Orthorhombic CsAlS2 from first principles

CsAlS2 was built from CsAlTe2 (Ama2) by replacing Te by S.

Structure relaxed by r2SCAN in our DFT code. Also run on that structure: the hybrid HSE06 (PySCF) and LDA+SOC (VASP). Relaxed separately: PBEsol (our DFT code).

Computing times, on virtual CPUs of a shared AMD EPYC server
Method | k-points | One run
r2SCAN (our DFT code) | 4×4×4 | 44 s on 1 CPU
PBEsol (our DFT code) | 4×4×4 | 21 s on 1 CPU
LDA+SOC (VASP) | 4×4×4 | not given
RS-DDH (our DFT code) | 2×2×2 | 28 s on 1 CPU
HSE06 (PySCF) | 2×2×2 | not given
HSE06+BSE (VASP) | 5×4×4 | not given
One run is the wall time to compute the 8-atom cell from scratch, at fixed geometry with those k-points, plus any analysis of its bands, orbitals and charges, which differs between methods. One run of RS-DDH (our DFT code) leaves out the run for its permittivity. The time of a method with +BSE in its name includes its semilocal bands and screening, but not the run whose gap it borrows.

The formation energy's elemental references include the S8 molecule.

The crystal is orthorhombic (Ama2). Its primitive cell in extended XYZ format, in Å:
8
Lattice="5.8434 0 0 0 6.3593 3.7422 0 -6.3593 3.7422" pbc="T T T"
Al 0 0 2.79
Al 2.922 0 2.79
S 1.461 1.288 3.926
S 4.383 -1.288 3.926
S 1.461 -1.159 1.513
S 4.383 1.159 1.513
Cs 1.461 -4.015 3.618
Cs 4.383 4.015 3.618

Property | r2SCAN | HSE06 | PBEsol | LDA+SOC
Band gap (eV) | 3.81 | 4.20 | 3.32 | 2.98
Formation energy (eV/atom) | −1.555 | n/a | −1.341 | n/a
Volume per atom (Å³) | 34.77 | n/a | 33.42 | n/a
Mean static permittivity | 7.3 | n/a | 8.1 | n/a
Harmonic-mean electron mass (m_e) | 0.408 | n/a | 0.377 | n/a
Mean electronic permittivity | 3.00 | n/a | 3.31 | n/a

In r2SCAN the gap is nearly direct; the valence edge is mainly S p; the conduction edge is mainly Cs s and S s. The hybrid RS-DDH in our DFT code disagrees on the band gap, giving 5.55 eV. Local-orbital LDA in the program CP2K has no result, as it relaxes the parent to another structure. Local-orbital LDA in the program SIESTA has no result, as it relaxes the parent to another structure. Excitons were added by the Bethe-Salpeter equation (HSE06+BSE, in VASP), on r2SCAN bands moved rigidly to the gap of HSE06. In tests, such excitons' binding energies lay 10 to 90% above those of published calculations. The ions are held still. In a polar crystal their screening weakens the real binding, at times severalfold if it is well under 1 eV. The equation's k-mesh and limited bands can put its refractive index 5% off, or 10% near the absorption edge. HSE06's gap is often 1 to 3 eV too narrow in a wide-gap crystal, and about 1 eV in a thin film, which puts the excitons too low by as much, and an index up to 15% too high. In HSE06+BSE, the lowest direct exciton's binding energy is 0.74 eV and the mean refractive index at 589 nm is 1.99. The binding energy counts from the smallest direct gap, and that exciton is dark or weak.

At 0 K, r2SCAN finds no imaginary vibration at the zone centre, though PBEsol finds almost no stiffness against one strain.